Computed properties of Sc5BSn3 (P63/mcm)

Sc5BSn3 was modelled from Zr5BSn3 (P63/mcm) by replacing Zr by Sc.

How was it computed?
VASP relaxed the cell in r2SCAN, with PBE PAW potentials (B, Sc_sv, Sn_d), a 520 eV cutoff, Gaussian smearing of 0.1 eV. A copy was also relaxed with PBEsol (Quantum ESPRESSO) and the machine-learned potential SevenNet-0.

Computing times, on virtual CPUs of a shared Intel Xeon server
Method | k-points | One run
r2SCAN (VASP) | 4×4×5 | not given
PBEsol (Quantum ESPRESSO) | 4×4×5 | 2.4 min on 16 CPUs
SevenNet-0 | n/a | under 1 s on 1 CPU
One run is the wall time to compute the 18-atom cell from scratch, at fixed geometry with those k-points, plus any analysis of its bands, orbitals and charges, which differs between methods.

The density of states is a broadened average over interpolated bands, and can be 20% or more from the value at the Fermi level itself.

What does the calculation predict?
Property | Method and value
Formation energy (eV/atom) | r2SCAN gives −0.702, PBEsol gives −0.692, SevenNet-0 gives −0.708
Volume per atom (Å³) | r2SCAN gives 21.15, PBEsol gives 20.32, SevenNet-0 gives 21.28
Density of states within 0.4 eV of E_F (states/eV per atom) | r2SCAN gives 0.70, PBEsol gives 0.77

It has no band gap in r2SCAN, and the states at the Fermi level are mainly Sc d.

What is known of its stability?
At 0 K, SevenNet-0 finds a vibration that is very soft or unstable.

Where are the atoms?
The crystal is hexagonal (P63/mcm). Its primitive cell in extended XYZ format, in Å:
18
Lattice="7.3896 4.2664 0 -7.3896 4.2664 0 0 0 6.0364" pbc="T T T"
B 0 0 0
B 0 0 3.018
Sc -2.463 4.266 0
Sc 2.463 4.266 0
Sc 2.463 4.266 3.018
Sc -2.463 4.266 3.018
Sc 1.653 0.954 1.509
Sc 5.737 3.312 4.527
Sc 0 1.909 4.527
Sc 0 6.624 1.509
Sc -1.653 0.954 1.509
Sc -5.737 3.312 4.527
Sn 4.411 2.546 1.509
Sn 2.979 1.72 4.527
Sn 0 5.093 4.527
Sn 0 3.44 1.509
Sn -4.411 2.546 1.509
Sn -2.979 1.72 4.527